Tetragonal CdMn2SiO5 from first principles

The starting structure is that of Cd3SiO5 (P4/nmm), with the Cd on one of its sites replaced by Mn.

VASP relaxed the atoms and the lattice in PBE+U, with PBE PAW potentials (O, Si, Mn_pv, Cd), a 520 eV cutoff, Gaussian smearing of 0.05 eV, U = 3.9 eV on Mn d and 4×4×5 k-points along the computed cell's own vectors. r2SCAN was run once at that geometry, with no U, from the same starting spins. The spins are collinear and spin–orbit coupling is left out, so no moment has an orbital part. An atom's moment is the part within a sphere round it, so the atoms' moments needn't add up to the cell's. In a test, such moments on V to Ni lay typically 0.2 to 0.4 μB from measured ordered moments. In a test, a search of spin orders like the one below ended with antiparallel spins for three in four known antiferromagnets, and with parallel ones for seven in eight ferromagnets.

Computing times, on virtual CPUs of a shared Intel Xeon server
Method | k-points | Work | Runs | Total CPU time
PBE+U (VASP) | 4×4×5 | 1 cell of 18 atoms, relaxed | 6 | 73 min
r2SCAN (VASP) | 4×4×5 | 1 cell of 18 atoms, fixed geometry | 1 | 32 min
A total includes any relaxation, mostly from another method's geometry, and further runs for band edges, spin states, other properties or references, whose cells and meshes can differ.

A machine-learned potential finds that the relaxed structure, once disturbed, distorts and gains about 7 meV per atom or more. The PBE+U formation energy is against the pure elements, each relaxed by the same method but with no U on Mn. It includes the fitted corrections of Wang et al. (2021) that the Materials Project uses: −0.687 eV for each O and −1.668 eV for each Mn. In a test on known compounds, such values lay typically 0.05 eV per atom from measured enthalpies, and over 0.18 in one case of ten. It doesn't show whether the crystal is stable against other compounds.

The crystal is tetragonal (P4/nmm). Its 18-atom cell in POSCAR format:
CdMn2SiO5
1.0
6.7641 0 0
0 6.7641 0
0 0 4.919
O Si Mn Cd
10 2 4 2
Direct
0 0.5 0.3986
0.5 0 0.6014
0.3119 0.5 0.7869
0.6881 0.5 0.7869
0 0.1881 0.7869
0 0.8119 0.7869
0.5 0.3119 0.2131
0.1881 0 0.2131
0.5 0.6881 0.2131
0.8119 0 0.2131
0 0 0
0.5 0.5 0
0.25 0.25 0.5
0.25 0.75 0.5
0.75 0.25 0.5
0.75 0.75 0.5
0 0.5 0.9647
0.5 0 0.0353

Spin moments in μB, in the same order of atoms:
PBE+U: 0.00 0.00 0.00 0.00 0.00 0.00 0.00 0.00 0.00 0.00 0.00 0.00 4.64 −4.64 −4.64 4.64 0.00 0.00
r2SCAN: 0.00 0.00 0.00 0.00 0.00 0.00 0.00 0.00 0.00 0.00 0.00 0.00 4.58 −4.58 −4.58 4.58 0.00 0.00

Net spin moment of the 18-atom cell: PBE+U gives 0.00 μB, r2SCAN gives 0.00 μB
Formation energy: PBE+U gives −2.270 eV/atom
Volume: PBE+U gives 12.50 Å³ per atom

In PBE+U the state given has antiparallel spins that cancel, and a gap at the computed k-points. Its spins started with sizes of 5 μB on Mn. The crystal was first relaxed from a start with parallel spins, and two other patterns of signs were then tried at that geometry. The lower lay 14 meV per atom of Mn below the first state, so it was relaxed in its turn and is the one given. The first had parallel spins, with a net moment of 20.00 μB for this cell. An order that wasn't tried may lie lower. The relaxation kept the symmetry of the atoms and their starting spins. Any distortions of under 0.02 Å were then averaged out.